Li3Au3PAs (P3m1)

This crystal was built from Li3Cu3PAs (P3m1; itself made from Li3P by substitution) by replacing Cu by Au.

PBEsol: plane-wave DFT, gave the structure

Computing times, on virtual CPUs of a shared Intel Xeon (Granite Rapids) server
Method | k-points | One run
PBEsol | 10×10×5 | 1.7 min on 1 CPU
r2SCAN+rVV10 | 10×10×5 | 72 s on 1 CPU
One run is the wall time to compute the 8-atom cell from scratch, at fixed geometry with those k-points, plus any analysis of its bands, orbitals and charges, which differs between methods.

A machine-learned potential finds that this structure, once disturbed, distorts and gains at least 138 meV per atom. The density of states is a broadened average over interpolated bands, and can be 20% or more from the value at the Fermi level itself. The formation energy's elemental references include orthorhombic P.

The crystal is trigonal (P3m1). Its primitive cell in fractional coordinates:
a, b, c = 4.394, 4.394, 7.822 Å; α, β, γ = 90°, 90°, 120°
Li 0 0 0.3214
Li 0.6667 0.3333 0.0807
Li 0.3333 0.6667 0.8975
P 0.6667 0.3333 0.7454
Au 0 0 0.7595
Au 0.3333 0.6667 0.5568
Au 0.6667 0.3333 0.4137
As 0.3333 0.6667 0.2251

Method | Formation energy (eV/atom) | Volume per atom (Å³) | Density of states at E_F (states/eV per atom)
PBEsol | −0.316 | 16.35 | 0.12

It has no band gap in PBEsol. The machine-learned potential MACE-MPA-0 has no result, as it relaxes the crystal to another structure.